Relaxed structures: ZrO2

Biaxial strain was applied to ZrO2 in the (001) plane. Positive strain is tensile. The atoms and the rest of the lattice relaxed, so that the only stress is the imposed one.

ZrO2 (P42/nmc), relaxed in rVV10 (Quantum ESPRESSO):
{"group": "P4_2/nmc", "origin": 2, "cell": {"a": 3.637, "c": 5.289}, "sites": [["O", "4d", 0.25, 0.25, 0.0545], ["Zr", "2b", 0.25, 0.75, 0.75]]}

ZrO2 (P42/nmc), +1% biaxial strain in the (001) plane, relaxed in PBEsol (VASP):
{"group": "P4_2/nmc", "origin": 2, "cell": {"a": 3.623, "c": 5.155}, "sites": [["O", "4d", 0.25, 0.25, 0.0493], ["Zr", "2b", 0.25, 0.75, 0.75]]}

ZrO2 (P42/nmc), +1% biaxial strain in the (001) plane, relaxed in rVV10 (Quantum ESPRESSO):
{"group": "P4_2/nmc", "origin": 2, "cell": {"a": 3.673, "c": 5.267}, "sites": [["O", "4d", 0.25, 0.25, 0.0559], ["Zr", "2b", 0.25, 0.75, 0.75]]}

ZrO2 (P42/nmc), +2% biaxial strain in the (001) plane, relaxed in PBEsol (VASP):
{"group": "P4_2/nmc", "origin": 2, "cell": {"a": 3.659, "c": 5.137}, "sites": [["O", "4d", 0.25, 0.25, 0.0511], ["Zr", "2b", 0.25, 0.75, 0.75]]}

ZrO2 (P42/nmc), +2% biaxial strain in the (001) plane, relaxed in rVV10 (Quantum ESPRESSO):
{"group": "P4_2/nmc", "origin": 2, "cell": {"a": 3.71, "c": 5.248}, "sites": [["O", "4d", 0.25, 0.25, 0.0575], ["Zr", "2b", 0.25, 0.75, 0.75]]}

ZrO2 (P42/nmc), +3% biaxial strain in the (001) plane, relaxed in PBEsol (VASP):
{"group": "P4_2/nmc", "origin": 2, "cell": {"a": 3.694, "c": 5.121}, "sites": [["O", "4d", 0.25, 0.25, 0.0533], ["Zr", "2b", 0.25, 0.75, 0.75]]}

ZrO2 (P42/nmc), +3% biaxial strain in the (001) plane, relaxed in rVV10 (Quantum ESPRESSO):
{"group": "P4_2/nmc", "origin": 2, "cell": {"a": 3.746, "c": 5.23}, "sites": [["O", "4d", 0.25, 0.25, 0.0595], ["Zr", "2b", 0.25, 0.75, 0.75]]}

ZrO2 (P42/nmc), +3% biaxial strain in the (001) plane, other dimensions held, relaxed in PBEsol (VASP):
{"group": "P4_2/nmc", "origin": 2, "cell": {"a": 3.694, "c": 5.176}, "sites": [["O", "4d", 0.25, 0.25, 0.0567], ["Zr", "2b", 0.25, 0.75, 0.75]]}

ZrO2 (P42/nmc), +3% biaxial strain in the (001) plane, other dimensions held, relaxed in rVV10 (Quantum ESPRESSO):
{"group": "P4_2/nmc", "origin": 2, "cell": {"a": 3.746, "c": 5.289}, "sites": [["O", "4d", 0.25, 0.25, 0.0629], ["Zr", "2b", 0.25, 0.75, 0.75]]}
